Relaxed structures: MgGa2Te4

In MgGa2Te4, every Te atom was replaced by S or Se. Each began in the structure of MgGa2Te4, and the atoms and the lattice relaxed within its symmetry.

MgGa2Te4 (P-42m), relaxed in HSE06 (our DFT code):
{"group": "P-42m", "cell": {"a": 5.988, "c": 6.344}, "sites": [["Ga", "2f", 0, 0.5, 0.5], ["Mg", "1a", 0, 0, 0], ["Te", "4n", 0.2705, 0.2705, 0.2494]]}

MgGa2Te4 (P-42m), relaxed in SOGGA (VASP):
{"group": "P-42m", "cell": {"a": 5.927, "c": 6.155}, "sites": [["Ga", "2f", 0, 0.5, 0.5], ["Mg", "1a", 0, 0, 0], ["Te", "4n", 0.2773, 0.2773, 0.2412]]}

MgGa2Te4 (P-42m), relaxed in PBEsol+D3(BJ)-ATM (our DFT code):
{"group": "P-42m", "cell": {"a": 5.894, "c": 6.047}, "sites": [["Ga", "2f", 0, 0.5, 0.5], ["Mg", "1a", 0, 0, 0], ["Te", "4n", 0.2785, 0.2785, 0.2374]]}

MgGa2Te4 (P-42m), relaxed in MS2 (GPAW):
{"group": "P-42m", "cell": {"a": 5.97, "c": 6.288}, "sites": [["Ga", "2f", 0, 0.5, 0.5], ["Mg", "1a", 0, 0, 0], ["Te", "4n", 0.2721, 0.2721, 0.2477]]}

MgGa2Te4 (P-42m), relaxed in PBEsol+D3 (SIESTA):
{"group": "P-42m", "cell": {"a": 5.963, "c": 6.079}, "sites": [["Ga", "2f", 0, 0.5, 0.5], ["Mg", "1a", 0, 0, 0], ["Te", "4n", 0.2786, 0.2786, 0.2366]]}

MgGa2S4 (P-42m), relaxed in PBEsol (VASP):
{"group": "P-42m", "cell": {"a": 5.166, "c": 5.649}, "sites": [["Ga", "2f", 0, 0.5, 0.5], ["Mg", "1a", 0, 0, 0], ["S", "4n", 0.2679, 0.2679, 0.2562]]}

MgGa2S4 (P-42m), relaxed in r2SCAN (our DFT code):
{"group": "P-42m", "cell": {"a": 5.198, "c": 5.699}, "sites": [["Ga", "2f", 0, 0.5, 0.5], ["Mg", "1a", 0, 0, 0], ["S", "4n", 0.264, 0.264, 0.2596]]}

MgGa2S4 (P-42m), relaxed in SOGGA (VASP):
{"group": "P-42m", "cell": {"a": 5.146, "c": 5.63}, "sites": [["Ga", "2f", 0, 0.5, 0.5], ["Mg", "1a", 0, 0, 0], ["S", "4n", 0.2689, 0.2689, 0.2557]]}

MgGa2S4 (P-42m), relaxed in PBEsol+D3(BJ)-ATM (our DFT code):
{"group": "P-42m", "cell": {"a": 5.13, "c": 5.555}, "sites": [["Ga", "2f", 0, 0.5, 0.5], ["Mg", "1a", 0, 0, 0], ["S", "4n", 0.2706, 0.2706, 0.2521]]}

MgGa2S4 (P-42m), relaxed in PBEsol+D3 (SIESTA):
{"group": "P-42m", "cell": {"a": 5.167, "c": 5.552}, "sites": [["Ga", "2f", 0, 0.5, 0.5], ["Mg", "1a", 0, 0, 0], ["S", "4n", 0.2729, 0.2729, 0.249]]}

MgGa2Se4 (P-42m), relaxed in SOGGA (VASP):
{"group": "P-42m", "cell": {"a": 5.437, "c": 5.808}, "sites": [["Ga", "2f", 0, 0.5, 0.5], ["Mg", "1a", 0, 0, 0], ["Se", "4n", 0.2744, 0.2744, 0.2474]]}

MgGa2Se4 (P-42m), relaxed in PBEsol+D3(BJ)-ATM (our DFT code):
{"group": "P-42m", "cell": {"a": 5.411, "c": 5.717}, "sites": [["Ga", "2f", 0, 0.5, 0.5], ["Mg", "1a", 0, 0, 0], ["Se", "4n", 0.276, 0.276, 0.2437]]}

MgGa2Se4 (P-42m), relaxed in MS2 (GPAW):
{"group": "P-42m", "cell": {"a": 5.492, "c": 5.905}, "sites": [["Ga", "2f", 0, 0.5, 0.5], ["Mg", "1a", 0, 0, 0], ["Se", "4n", 0.2689, 0.2689, 0.2515]]}

MgGa2Se4 (P-42m), relaxed in PBEsol+D3 (SIESTA):
{"group": "P-42m", "cell": {"a": 5.464, "c": 5.731}, "sites": [["Ga", "2f", 0, 0.5, 0.5], ["Mg", "1a", 0, 0, 0], ["Se", "4n", 0.2767, 0.2767, 0.2419]]}
